Relaxed structures: Mo3ReS8

Biaxial strain was applied to Mo3ReS8 in the (0001) plane. Positive strain is tensile. The atoms and the rest of the lattice relaxed, so that the only stress is the imposed one.

Mo3ReS8 (P-6m2), -1.2% biaxial strain in the (0001) plane, relaxed in r2SCAN+D3(BJ) (VASP):
{"group": "P-6m2", "cell": {"a": 3.141, "c": 24.59}, "sites": [["Mo", "1e", "2/3", "1/3", 0], ["Mo", "2h", "1/3", "2/3", 0.2513], ["Re", "1f", "2/3", "1/3", 0.5], ["S", "2h", "1/3", "2/3", 0.0636], ["S", "2h", "1/3", "2/3", 0.4368], ["S", "2i", "2/3", "1/3", 0.1877], ["S", "2i", "2/3", "1/3", 0.315]]}

Mo3ReS8 (P-6m2), -1.2% biaxial strain in the (0001) plane, relaxed in PBE+D3(BJ) (GPAW):
{"group": "P-6m2", "cell": {"a": 3.106, "c": 24.137}, "sites": [["Mo", "1e", "2/3", "1/3", 0], ["Mo", "2h", "1/3", "2/3", 0.2509], ["Re", "1f", "2/3", "1/3", 0.5], ["S", "2h", "1/3", "2/3", 0.0655], ["S", "2h", "1/3", "2/3", 0.4338], ["S", "2i", "2/3", "1/3", 0.1854], ["S", "2i", "2/3", "1/3", 0.3165]]}

Mo3ReS8 (P-6m2), -2.4% biaxial strain in the (0001) plane, relaxed in r2SCAN+D3(BJ) (VASP):
{"group": "P-6m2", "cell": {"a": 3.103, "c": 24.779}, "sites": [["Mo", "1e", "2/3", "1/3", 0], ["Mo", "2h", "1/3", "2/3", 0.2507], ["Re", "1f", "2/3", "1/3", 0.5], ["S", "2h", "1/3", "2/3", 0.0636], ["S", "2h", "1/3", "2/3", 0.4359], ["S", "2i", "2/3", "1/3", 0.187], ["S", "2i", "2/3", "1/3", 0.3144]]}

Mo3ReS8 (P-6m2), -2.4% biaxial strain in the (0001) plane, relaxed in PBE+D3(BJ) (GPAW):
{"group": "P-6m2", "cell": {"a": 3.069, "c": 24.312}, "sites": [["Mo", "1e", "2/3", "1/3", 0], ["Mo", "2h", "1/3", "2/3", 0.2502], ["Re", "1f", "2/3", "1/3", 0.5], ["S", "2h", "1/3", "2/3", 0.0656], ["S", "2h", "1/3", "2/3", 0.4332], ["S", "2i", "2/3", "1/3", 0.1846], ["S", "2i", "2/3", "1/3", 0.3159]]}

Mo3ReS8 (P-6m2), -3.6% biaxial strain in the (0001) plane, relaxed in r2SCAN+D3(BJ) (VASP):
{"group": "P-6m2", "cell": {"a": 3.065, "c": 24.968}, "sites": [["Mo", "1e", "2/3", "1/3", 0], ["Mo", "2h", "1/3", "2/3", 0.2501], ["Re", "1f", "2/3", "1/3", 0.5], ["S", "2h", "1/3", "2/3", 0.0637], ["S", "2h", "1/3", "2/3", 0.4352], ["S", "2i", "2/3", "1/3", 0.1864], ["S", "2i", "2/3", "1/3", 0.3138]]}

Mo3ReS8 (P-6m2), -3.6% biaxial strain in the (0001) plane, relaxed in PBE+D3(BJ) (GPAW):
{"group": "P-6m2", "cell": {"a": 3.031, "c": 24.478}, "sites": [["Mo", "1e", "2/3", "1/3", 0], ["Mo", "2h", "1/3", "2/3", 0.2497], ["Re", "1f", "2/3", "1/3", 0.5], ["S", "2h", "1/3", "2/3", 0.0657], ["S", "2h", "1/3", "2/3", 0.4328], ["S", "2i", "2/3", "1/3", 0.1839], ["S", "2i", "2/3", "1/3", 0.3155]]}

Mo3ReS8 (P-6m2), -3.6% biaxial strain in the (0001) plane, other dimensions held, relaxed in r2SCAN+D3(BJ) (VASP):
{"group": "P-6m2", "cell": {"a": 3.065, "c": 24.442}, "sites": [["Mo", "1e", "2/3", "1/3", 0], ["Mo", "2h", "1/3", "2/3", 0.2498], ["Re", "1f", "2/3", "1/3", 0.5], ["S", "2h", "1/3", "2/3", 0.0649], ["S", "2h", "1/3", "2/3", 0.4341], ["S", "2i", "2/3", "1/3", 0.1849], ["S", "2i", "2/3", "1/3", 0.3148]]}

Mo3ReS8 (P-6m2), -3.6% biaxial strain in the (0001) plane, other dimensions held, relaxed in PBE+D3(BJ) (GPAW):
{"group": "P-6m2", "cell": {"a": 3.031, "c": 23.974}, "sites": [["Mo", "1e", "2/3", "1/3", 0], ["Mo", "2h", "1/3", "2/3", 0.2498], ["Re", "1f", "2/3", "1/3", 0.5], ["S", "2h", "1/3", "2/3", 0.0669], ["S", "2h", "1/3", "2/3", 0.4317], ["S", "2i", "2/3", "1/3", 0.1828], ["S", "2i", "2/3", "1/3", 0.3169]]}
